Relaxed structures: Ti2N

Films of Ti2N with (001) faces were cut to different thicknesses. Each has the bulk's composition, and bare surfaces. The in-plane lattice was held at the bulk's, and all atoms relaxed.

The (001) surface of Ti2N (I41/amd), 4.4 Å film, relaxed in PBE (VASP):
6
Lattice="4.1484 0 0 0 4.1484 0 0 0 15.5503" pbc="T T F"
N 0 2.074 6.504
Ti 0 0 6.786
Ti 2.074 2.074 6.862
Ti 0 2.074 8.688
Ti 2.074 0 8.764
N 2.074 2.074 9.046

The (001) surface of Ti2N (I41/amd), 6.7 Å film, relaxed in PBE (VASP):
9
Lattice="4.1484 0 0 0 4.1484 0 0 0 17.7676" pbc="T T F"
N 0 2.074 6.543
Ti 0 0 6.768
Ti 2.074 2.074 6.887
Ti 0 2.074 8.816
N 2.074 2.074 8.884
Ti 2.074 0 8.952
Ti 2.074 2.074 10.881
Ti 0 0 10.999
N 2.074 0 11.225

The (001) surface of Ti2N (I41/amd), 8.9 Å film, relaxed in PBE (VASP):
12
Lattice="4.1484 0 0 0 4.1484 0 0 0 19.9848" pbc="T T F"
N 0 2.074 6.54
Ti 0 0 6.746
Ti 2.074 2.074 6.887
Ti 0 2.074 8.752
N 2.074 2.074 8.921
Ti 2.074 0 9.004
Ti 2.074 2.074 10.981
N 2.074 0 11.064
Ti 0 0 11.232
Ti 2.074 0 13.098
Ti 0 2.074 13.239
N 0 0 13.444

The (001) surface of Ti2N (I41/amd), 11.1 Å film, relaxed in PBE (VASP):
15
Lattice="4.1484 0 0 0 4.1484 0 0 0 22.202" pbc="T T F"
N 0 2.074 6.543
Ti 0 0 6.754
Ti 2.074 2.074 6.894
Ti 0 2.074 8.766
N 2.074 2.074 8.919
Ti 2.074 0 8.998
Ti 2.074 2.074 10.941
N 2.074 0 11.101
Ti 0 0 11.261
Ti 2.074 0 13.204
N 0 0 13.283
Ti 0 2.074 13.436
Ti 0 0 15.308
Ti 2.074 2.074 15.448
N 0 2.074 15.659
